Relaxed structures: NbOBr2

In NbOBr2, a fraction x of the Br atoms was replaced by I. Every composition used one cell of 8 atoms with 4 of these sites, and the atoms and the lattice relaxed.

NbOBr2 (C2), relaxed in r2SCAN+D3(BJ) (our DFT code):
{"group": "C2", "cell": {"a": 13.999, "b": 3.879, "c": 7.016, "beta": 105.41}, "sites": [["Br", "4c", 0.1316, 0.0427, 0.0689], ["Br", "4c", 0.155, 0.0369, 0.5836], ["Nb", "4c", 0.0004, 0.9993, 0.2858], ["O", "4c", 0.0007, 0.5319, 0.2787]]}

NbOBr2 (C2), relaxed in vdW-DF3-opt2 (Quantum ESPRESSO):
{"group": "C2", "cell": {"a": 13.906, "b": 3.877, "c": 7.022, "beta": 105.48}, "sites": [["Br", "4c", 0.1333, 0.0404, 0.0691], ["Br", "4c", 0.1566, 0.0356, 0.5846], ["Nb", "4c", 0.0004, 0.0051, 0.2852], ["O", "4c", 0.0012, 0.5297, 0.2782]]}

NbOBr2 (C2), relaxed in HSE06+D3(BJ) (our DFT code):
{"group": "C2", "cell": {"a": 13.647, "b": 3.854, "c": 6.948, "beta": 105.57}, "sites": [["Br", "4c", 0.1342, 0.0434, 0.0694], ["Br", "4c", 0.1578, 0.037, 0.5853], ["Nb", "4c", 0.0005, 0.9981, 0.286], ["O", "4c", 0.0011, 0.5323, 0.2786]]}

Nb2O2IBr3 (P1), relaxed in rVV10 (our DFT code):
8
Lattice="-0.0007 3.9052 0.0005 -1.8175 0.0011 7.0429 7.072 -1.9538 -0.006" pbc="T T T"
I 1.913 0.153 0.484
Nb 6.527 -1.927 2.025
O 6.528 0.119 1.97
Br 4.071 2.097 2.975
Br 1.115 0.132 4.056
Nb 5.755 -1.932 4.994
O 5.724 0.117 5.041
Br 3.527 2.105 6.591

Nb2O2IBr3 (P1), relaxed in r2SCAN+D3(BJ)-ATM (our DFT code):
8
Lattice="-0.0018 3.8861 0 -1.7951 0.0007 6.9511 7.173 -1.9461 0.0427" pbc="T T T"
I 1.882 0.163 0.481
O 6.63 0.124 2.004
Nb 6.629 1.942 2.052
Br 4.209 2.09 2.985
Br 1.096 0.135 3.998
O 5.848 0.122 5.013
Nb 5.871 1.939 4.972
Br 3.683 2.103 6.555

Nb2O2IBr3 (P1), relaxed in HSE06+D3(BJ) (our DFT code):
8
Lattice="-0.0025 3.8572 0.0001 -1.7789 0.0013 6.8703 6.9212 -1.9331 -0.0062" pbc="T T T"
I 1.861 0.166 0.473
O 6.387 0.122 1.928
Nb 6.384 1.924 1.981
Br 3.987 2.076 2.899
Br 1.087 0.135 3.959
O 5.605 0.119 4.91
Nb 5.63 1.92 4.866
Br 3.458 2.087 6.428

NbOIBr (P1), relaxed in rVV10 (our DFT code):
8
Lattice="-0.0007 3.9085 -0.0011 -1.8073 -0.0018 7.1234 7.393 -1.9554 0.0898" pbc="T T T"
Br 1.691 0.152 0.424
O -0.486 2.07 2.007
Nb -0.508 0.025 2.054
Br 4.459 2.086 3.11
I 1.364 0.136 4.147
Nb 6.102 -1.924 5.163
O 6.085 0.118 5.208
I 3.634 2.1 6.737

NbOIBr (P1), relaxed in vdW-DF3-opt2 (Quantum ESPRESSO):
8
Lattice="-0.0004 3.8749 -0.001 -1.7909 -0.0017 7.031 7.402 -1.938 0.108" pbc="T T T"
Br 1.665 0.139 0.42
Nb -0.506 0.048 2.029
O -0.482 2.049 1.984
Br 4.499 2.061 3.09
I 1.347 0.127 4.096
Nb 6.124 -1.883 5.113
O 6.109 0.113 5.156
I 3.687 2.071 6.664

NbOIBr (P1), relaxed in r2SCAN+D3(BJ)-ATM (our DFT code):
8
Lattice="-0.0014 3.8927 -0.001 -1.7914 -0.0012 7.0353 7.5098 -1.9488 0.1348" pbc="T T T"
Br 1.65 0.165 0.418
Nb -0.507 -0.001 2.033
O -0.494 2.071 1.993
Br 4.613 2.082 3.128
I 1.347 0.144 4.094
Nb -1.274 0.002 5.006
O 6.223 0.125 5.179
I 3.802 2.103 6.692

NbOIBr (P1), relaxed in HSE06+D3(BJ) (our DFT code):
8
Lattice="-0.0006 3.8623 -0.0013 -1.7752 -0.0021 6.9462 7.1988 -1.9322 0.0714" pbc="T T T"
Br 1.648 0.163 0.417
O -0.482 2.053 1.964
Nb -0.499 3.854 2.006
Br 4.329 2.067 3.01
I 1.324 0.146 4.049
Nb 5.932 1.928 5.011
O 5.913 0.125 5.055
I 3.528 2.094 6.552

Nb2O2I3Br (P1), relaxed in rVV10 (our DFT code):
8
Lattice="-0.0024 3.9116 -0.0011 -1.8971 -0.0009 7.2928 7.4125 -1.9597 0.003" pbc="T T T"
I 1.837 0.146 0.476
Nb 6.841 -1.927 2.136
O 6.849 0.113 2.089
Br 4.39 2.087 3.092
I 1.285 0.132 4.232
Nb 6.047 -1.921 5.153
O 6.021 0.115 5.195
I 3.61 2.096 6.813

Nb2O2I3Br (P1), relaxed in r2SCAN+D3(BJ)-ATM (our DFT code):
8
Lattice="-0.0034 3.8993 -0.0012 -1.8773 -0.0006 7.1998 7.5105 -1.9553 0.0484" pbc="T T T"
I 1.8 0.161 0.469
O 6.944 0.121 2.118
Nb 6.939 1.945 2.157
Br 4.529 2.088 3.105
I 1.266 0.14 4.177
Nb 6.159 1.948 5.127
O 6.14 0.123 5.163
I 3.759 2.102 6.767

Nb2O2I3Br (P1), relaxed in HSE06+D3(BJ) (our DFT code):
8
Lattice="-0.0029 3.8663 -0.0013 -1.8548 -0.0011 7.1043 7.2045 -1.9381 -0.0083" pbc="T T T"
I 1.787 0.161 0.464
O 6.65 0.118 2.029
Nb 6.643 1.924 2.072
Br 4.254 2.071 2.996
I 1.25 0.141 4.126
O 5.843 0.122 5.043
Nb 5.867 1.929 5.003
I 3.499 2.09 6.626

NbOI2 (C2), relaxed in rVV10 (our DFT code):
{"group": "C2", "cell": {"a": 15.314, "b": 3.917, "c": 7.629, "beta": 105.55}, "sites": [["I", "4c", 0.1302, 0.0368, 0.0684], ["I", "4c", 0.1572, 0.0339, 0.5875], ["Nb", "4c", 0.0007, 0.0099, 0.292], ["O", "4c", 0.0011, 0.5303, 0.2865]]}

NbOI2 (C2), relaxed in vdW-DF3-opt2 (Quantum ESPRESSO):
{"group": "C2", "cell": {"a": 15.31, "b": 3.884, "c": 7.53, "beta": 105.4}, "sites": [["I", "4c", 0.1282, 0.0346, 0.0679], ["I", "4c", 0.1554, 0.0322, 0.5863], ["Nb", "4c", 0.0006, 0.0147, 0.2922], ["O", "4c", 0.0009, 0.5294, 0.287]]}

NbOI2 (C2), relaxed in r2SCAN+D3(BJ)-ATM (our DFT code):
{"group": "C2", "cell": {"a": 15.513, "b": 3.907, "c": 7.536, "beta": 105.33}, "sites": [["I", "4c", 0.1259, 0.0411, 0.0676], ["I", "4c", 0.1529, 0.0364, 0.5849], ["Nb", "4c", 0.0004, 0.0003, 0.2924], ["O", "4c", 0.0006, 0.5331, 0.2877]]}

NbOI2 (C2), relaxed in HSE06+D3(BJ) (our DFT code):
{"group": "C2", "cell": {"a": 14.827, "b": 3.871, "c": 7.428, "beta": 105.52}, "sites": [["I", "4c", 0.1307, 0.0417, 0.068], ["I", "4c", 0.1584, 0.0368, 0.5879], ["Nb", "4c", 0.0009, 0.9999, 0.2925], ["O", "4c", 0.0012, 0.5325, 0.2873]]}
